Relaxed structures: ScTaO4

Biaxial strain was applied to ScTaO4 in the (010) plane. Positive strain is tensile. The atoms and the rest of the lattice relaxed, so that the only stress is the imposed one.

ScTaO4 (P2/c), relaxed in HSE12s:
{"group": "P2/c", "cell": {"a": 4.788, "b": 5.658, "c": 5.095, "beta": 91.48}, "sites": [["O", "4g", 0.2352, 0.1168, 0.0951], ["O", "4g", 0.2837, 0.3932, 0.565], ["Sc", "2e", 0, 0.1752, 0.75], ["Ta", "2f", 0.5, 0.3236, 0.25]]}

ScTaO4 (P2/c), -0.75% biaxial strain in the (010) plane, relaxed in HSE06:
{"group": "P2/c", "cell": {"a": 4.765, "b": 5.728, "c": 5.071, "beta": 91.45}, "sites": [["O", "4g", 0.2359, 0.1168, 0.095], ["O", "4g", 0.2819, 0.3936, 0.566], ["Sc", "2e", 0, 0.1754, 0.75], ["Ta", "2f", 0.5, 0.3236, 0.25]]}

ScTaO4 (P2/c), -0.75% biaxial strain in the (010) plane, relaxed in PBEsol:
{"group": "P2/c", "cell": {"a": 4.761, "b": 5.714, "c": 5.055, "beta": 91.41}, "sites": [["O", "4g", 0.2356, 0.1144, 0.0939], ["O", "4g", 0.2804, 0.3943, 0.5661], ["Sc", "2e", 0, 0.1767, 0.75], ["Ta", "2f", 0.5, 0.3223, 0.25]]}

ScTaO4 (P2/c), -0.75% biaxial strain in the (010) plane, relaxed in r2SCAN:
{"group": "P2/c", "cell": {"a": 4.77, "b": 5.733, "c": 5.072, "beta": 91.42}, "sites": [["O", "4g", 0.2364, 0.1155, 0.0945], ["O", "4g", 0.2808, 0.3941, 0.5654], ["Sc", "2e", 0, 0.1768, 0.75], ["Ta", "2f", 0.5, 0.3224, 0.25]]}

ScTaO4 (P2/c), -0.75% biaxial strain in the (010) plane, relaxed in HSE12s:
{"group": "P2/c", "cell": {"a": 4.752, "b": 5.7, "c": 5.057, "beta": 91.48}, "sites": [["O", "4g", 0.2358, 0.1164, 0.0951], ["O", "4g", 0.2821, 0.3941, 0.5657], ["Sc", "2e", 0, 0.1751, 0.75], ["Ta", "2f", 0.5, 0.3237, 0.25]]}

ScTaO4 (P2/c), +0.75% biaxial strain in the (010) plane, relaxed in HSE06:
{"group": "P2/c", "cell": {"a": 4.837, "b": 5.645, "c": 5.147, "beta": 91.45}, "sites": [["O", "4g", 0.2346, 0.1177, 0.0953], ["O", "4g", 0.2851, 0.3916, 0.5646], ["Sc", "2e", 0, 0.1754, 0.75], ["Ta", "2f", 0.5, 0.3236, 0.25]]}

ScTaO4 (P2/c), +0.75% biaxial strain in the (010) plane, relaxed in PBEsol:
{"group": "P2/c", "cell": {"a": 4.833, "b": 5.629, "c": 5.132, "beta": 91.41}, "sites": [["O", "4g", 0.2341, 0.1155, 0.094], ["O", "4g", 0.2837, 0.3921, 0.5647], ["Sc", "2e", 0, 0.1768, 0.75], ["Ta", "2f", 0.5, 0.3222, 0.25]]}

ScTaO4 (P2/c), +0.75% biaxial strain in the (010) plane, relaxed in r2SCAN:
{"group": "P2/c", "cell": {"a": 4.843, "b": 5.649, "c": 5.149, "beta": 91.42}, "sites": [["O", "4g", 0.2351, 0.1164, 0.0946], ["O", "4g", 0.284, 0.3921, 0.564], ["Sc", "2e", 0, 0.177, 0.75], ["Ta", "2f", 0.5, 0.3223, 0.25]]}

ScTaO4 (P2/c), +0.75% biaxial strain in the (010) plane, relaxed in HSE12s:
{"group": "P2/c", "cell": {"a": 4.823, "b": 5.618, "c": 5.133, "beta": 91.48}, "sites": [["O", "4g", 0.2346, 0.1173, 0.0953], ["O", "4g", 0.2853, 0.3922, 0.5644], ["Sc", "2e", 0, 0.1752, 0.75], ["Ta", "2f", 0.5, 0.3236, 0.25]]}

ScTaO4 (P2/c), +1.5% biaxial strain in the (010) plane, relaxed in HSE06:
{"group": "P2/c", "cell": {"a": 4.873, "b": 5.607, "c": 5.185, "beta": 91.45}, "sites": [["O", "4g", 0.2339, 0.1183, 0.0957], ["O", "4g", 0.2867, 0.3905, 0.5641], ["Sc", "2e", 0, 0.1752, 0.75], ["Ta", "2f", 0.5, 0.3238, 0.25]]}

ScTaO4 (P2/c), +1.5% biaxial strain in the (010) plane, relaxed in PBEsol:
{"group": "P2/c", "cell": {"a": 4.869, "b": 5.589, "c": 5.17, "beta": 91.41}, "sites": [["O", "4g", 0.2333, 0.1162, 0.0943], ["O", "4g", 0.2855, 0.3909, 0.5642], ["Sc", "2e", 0, 0.1767, 0.75], ["Ta", "2f", 0.5, 0.3224, 0.25]]}

ScTaO4 (P2/c), +1.5% biaxial strain in the (010) plane, relaxed in r2SCAN:
{"group": "P2/c", "cell": {"a": 4.879, "b": 5.61, "c": 5.187, "beta": 91.42}, "sites": [["O", "4g", 0.2344, 0.117, 0.095], ["O", "4g", 0.2857, 0.391, 0.5635], ["Sc", "2e", 0, 0.1769, 0.75], ["Ta", "2f", 0.5, 0.3225, 0.25]]}

ScTaO4 (P2/c), +1.5% biaxial strain in the (010) plane, relaxed in HSE12s:
{"group": "P2/c", "cell": {"a": 4.859, "b": 5.58, "c": 5.171, "beta": 91.48}, "sites": [["O", "4g", 0.2339, 0.1179, 0.0957], ["O", "4g", 0.287, 0.3911, 0.5638], ["Sc", "2e", 0, 0.1749, 0.75], ["Ta", "2f", 0.5, 0.3238, 0.25]]}

ScTaO4 (P2/c), +1.5% biaxial strain in the (010) plane, other dimensions held, relaxed in HSE06:
{"group": "P2/c", "cell": {"a": 4.873, "b": 5.686, "c": 5.185, "beta": 91.45}, "sites": [["O", "4g", 0.2341, 0.1207, 0.0967], ["O", "4g", 0.2873, 0.3898, 0.5653], ["Sc", "2e", 0, 0.1737, 0.75], ["Ta", "2f", 0.5, 0.3253, 0.25]]}

ScTaO4 (P2/c), +1.5% biaxial strain in the (010) plane, other dimensions held, relaxed in PBEsol:
{"group": "P2/c", "cell": {"a": 4.869, "b": 5.67, "c": 5.17, "beta": 91.41}, "sites": [["O", "4g", 0.2334, 0.1188, 0.0957], ["O", "4g", 0.2862, 0.3899, 0.5658], ["Sc", "2e", 0, 0.1748, 0.75], ["Ta", "2f", 0.5, 0.3242, 0.25]]}

ScTaO4 (P2/c), +1.5% biaxial strain in the (010) plane, other dimensions held, relaxed in r2SCAN:
{"group": "P2/c", "cell": {"a": 4.879, "b": 5.69, "c": 5.187, "beta": 91.42}, "sites": [["O", "4g", 0.2345, 0.1195, 0.0961], ["O", "4g", 0.2863, 0.3901, 0.5649], ["Sc", "2e", 0, 0.1752, 0.75], ["Ta", "2f", 0.5, 0.3241, 0.25]]}

ScTaO4 (P2/c), +1.5% biaxial strain in the (010) plane, other dimensions held, relaxed in HSE12s:
{"group": "P2/c", "cell": {"a": 4.859, "b": 5.658, "c": 5.171, "beta": 91.48}, "sites": [["O", "4g", 0.234, 0.1203, 0.0968], ["O", "4g", 0.2876, 0.3903, 0.5651], ["Sc", "2e", 0, 0.1733, 0.75], ["Ta", "2f", 0.5, 0.3254, 0.25]]}
